Relaxed structures: Ca2CoPt3Si4

One point defect at a time was put into Ca2CoPt3Si4: Si vacancy (site 1 of 3); Si vacancy (site 2 of 3); Co-on-Si antisite (site 2 of 3). The perfect cell has 30 atoms. Its lattice was held, and the atoms relaxed.

Ca2CoPt3Si4 (P-4m2), spin-polarized, relaxed in r2SCAN:
{"group": "P-4m2", "cell": {"a": 4.111, "c": 9.96}, "sites": [["Ca", "2g", 0, 0.5, 0.753], ["Co", "1a", 0, 0, 0], ["Pt", "1b", 0.5, 0.5, 0], ["Pt", "2g", 0, 0.5, 0.3698], ["Si", "1c", 0.5, 0.5, 0.5], ["Si", "1d", 0, 0, 0.5], ["Si", "2g", 0, 0.5, 0.1235]]}

Ca2CoPt3Si4 (P-4m2), spin-polarized, relaxed in PBEsol:
{"group": "P-4m2", "cell": {"a": 4.057, "c": 10.02}, "sites": [["Ca", "2g", 0, 0.5, 0.7526], ["Co", "1a", 0, 0, 0], ["Pt", "1b", 0.5, 0.5, 0], ["Pt", "2g", 0, 0.5, 0.3677], ["Si", "1c", 0.5, 0.5, 0.5], ["Si", "1d", 0, 0, 0.5], ["Si", "2g", 0, 0.5, 0.1255]]}

A neutral Si vacancy (site 1 of 3) in Ca2CoPt3Si4 (P-4m2), 30-atom cell, spin-polarized, relaxed in r2SCAN:
{"group": "C222", "cell": {"a": 5.814, "b": 17.442, "c": 9.96}, "sites": [["Ca", "4k", 0.25, 0.25, 0.7534], ["Ca", "8l", 0.2499, 0.0826, 0.2506], ["Co", "2a", 0, 0, 0], ["Co", "4g", 0, 0.3336, 0], ["Pt", "2b", 0, 0.5, 0], ["Pt", "4g", 0, 0.1654, 0], ["Pt", "4k", 0.25, 0.25, 0.3711], ["Pt", "8l", 0.2483, 0.0836, 0.6299], ["Si", "2d", 0, 0, 0.5], ["Si", "4h", 0, 0.1665, 0.5], ["Si", "4h", 0, 0.3368, 0.5], ["Si", "4k", 0.25, 0.25, 0.1225], ["Si", "8l", 0.2481, 0.4174, 0.8751]]}

A neutral Si vacancy (site 1 of 3) in Ca2CoPt3Si4 (P-4m2), 30-atom cell, spin-polarized, relaxed in PBEsol:
{"group": "C222", "cell": {"a": 5.738, "b": 17.214, "c": 10.02}, "sites": [["Ca", "4k", 0.25, 0.25, 0.7517], ["Ca", "8l", 0.2479, 0.0829, 0.2501], ["Co", "2a", 0, 0, 0], ["Co", "4g", 0, 0.3337, 0], ["Pt", "2b", 0, 0.5, 0], ["Pt", "4g", 0, 0.1656, 0], ["Pt", "4k", 0.25, 0.25, 0.3703], ["Pt", "8l", 0.2471, 0.418, 0.6306], ["Si", "2d", 0, 0, 0.5], ["Si", "4h", 0, 0.1651, 0.5], ["Si", "4h", 0, 0.3367, 0.5], ["Si", "4k", 0.25, 0.25, 0.1252], ["Si", "8l", 0.248, 0.4173, 0.873]]}

A neutral Si vacancy (site 2 of 3) in Ca2CoPt3Si4 (P-4m2), 30-atom cell, spin-polarized, relaxed in r2SCAN:
{"group": "C222", "cell": {"a": 5.814, "b": 17.442, "c": 9.96}, "sites": [["Ca", "4k", 0.25, 0.25, 0.7534], ["Ca", "8l", 0.2497, 0.4173, 0.2505], ["Co", "2a", 0, 0, 0], ["Co", "4g", 0, 0.3342, 0], ["Pt", "2b", 0, 0.5, 0], ["Pt", "4g", 0, 0.1661, 0], ["Pt", "4k", 0.25, 0.25, 0.3712], ["Pt", "8l", 0.248, 0.4162, 0.6297], ["Si", "2c", 0, 0.5, 0.5], ["Si", "4h", 0, 0.1632, 0.5], ["Si", "4h", 0, 0.3333, 0.5], ["Si", "4k", 0.25, 0.25, 0.1229], ["Si", "8l", 0.2483, 0.0824, 0.8751]]}

A neutral Si vacancy (site 2 of 3) in Ca2CoPt3Si4 (P-4m2), 30-atom cell, spin-polarized, relaxed in PBEsol:
{"group": "C222", "cell": {"a": 5.738, "b": 17.214, "c": 10.02}, "sites": [["Ca", "4k", 0.25, 0.25, 0.7518], ["Ca", "8l", 0.2478, 0.4169, 0.2502], ["Co", "2a", 0, 0, 0], ["Co", "4g", 0, 0.3341, 0], ["Pt", "2b", 0, 0.5, 0], ["Pt", "4g", 0, 0.1661, 0], ["Pt", "4k", 0.25, 0.25, 0.3704], ["Pt", "8l", 0.2478, 0.0822, 0.6308], ["Si", "2c", 0, 0.5, 0.5], ["Si", "4h", 0, 0.1632, 0.5], ["Si", "4h", 0, 0.3347, 0.5], ["Si", "4k", 0.25, 0.25, 0.1254], ["Si", "8l", 0.2475, 0.0823, 0.873]]}

A neutral Co-on-Si antisite (site 2 of 3) in Ca2CoPt3Si4 (P-4m2), 30-atom cell, spin-polarized, relaxed in r2SCAN:
{"group": "C222", "cell": {"a": 5.814, "b": 17.442, "c": 9.96}, "sites": [["Ca", "4k", 0.25, 0.25, 0.7508], ["Ca", "8l", 0.2474, 0.0831, 0.246], ["Co", "2a", 0, 0, 0], ["Co", "2d", 0, 0, 0.5], ["Co", "4g", 0, 0.3326, 0], ["Pt", "2b", 0, 0.5, 0], ["Pt", "4g", 0, 0.1677, 0], ["Pt", "4k", 0.25, 0.25, 0.3745], ["Pt", "8l", 0.2397, 0.4154, 0.6366], ["Si", "2c", 0, 0.5, 0.5], ["Si", "4h", 0, 0.1603, 0.5], ["Si", "4h", 0, 0.3337, 0.5], ["Si", "4k", 0.25, 0.25, 0.126], ["Si", "8l", 0.2498, 0.084, 0.878]]}

A neutral Co-on-Si antisite (site 2 of 3) in Ca2CoPt3Si4 (P-4m2), 30-atom cell, spin-polarized, relaxed in PBEsol:
{"group": "C222", "cell": {"a": 5.738, "b": 17.214, "c": 10.02}, "sites": [["Ca", "4k", 0.25, 0.25, 0.7479], ["Ca", "8l", 0.2473, 0.0832, 0.2463], ["Co", "2a", 0, 0, 0], ["Co", "2d", 0, 0, 0.5], ["Co", "4g", 0, 0.3322, 0], ["Pt", "2b", 0, 0.5, 0], ["Pt", "4g", 0, 0.1685, 0], ["Pt", "4k", 0.25, 0.25, 0.3763], ["Pt", "8l", 0.2408, 0.417, 0.6386], ["Si", "2c", 0, 0.5, 0.5], ["Si", "4h", 0, 0.1577, 0.5], ["Si", "4h", 0, 0.3359, 0.5], ["Si", "4k", 0.25, 0.25, 0.1301], ["Si", "8l", 0.2498, 0.0844, 0.8766]]}
